Relaxed structures: MnNiP

In MnNiP, every Ni atom was replaced by Co, Ag or Pt. Each began in the structure of MnNiP, and the atoms and the lattice relaxed within its symmetry.

MnAgP (P-62m), spin-polarized, not the ground state, unstable to distortion according to a learned potential, relaxed in PBE (VASP):
{"group": "P-62m", "cell": {"a": 6.707, "c": 3.79}, "sites": [["Ag", "3g", 0, 0.2671, 0.5], ["Mn", "3f", 0, 0.6082, 0], ["P", "1a", 0, 0, 0], ["P", "2d", "1/3", "2/3", 0.5]]}

MnAgP (P-62m), held on the lattice of MnNiP, spin-polarized, relaxed in PBE (VASP):
{"group": "P-62m", "cell": {"a": 5.861, "c": 3.456}, "sites": [["Ag", "3g", 0, 0.2633, 0.5], ["Mn", "3f", 0, 0.606, 0], ["P", "1a", 0, 0, 0], ["P", "2d", "1/3", "2/3", 0.5]]}
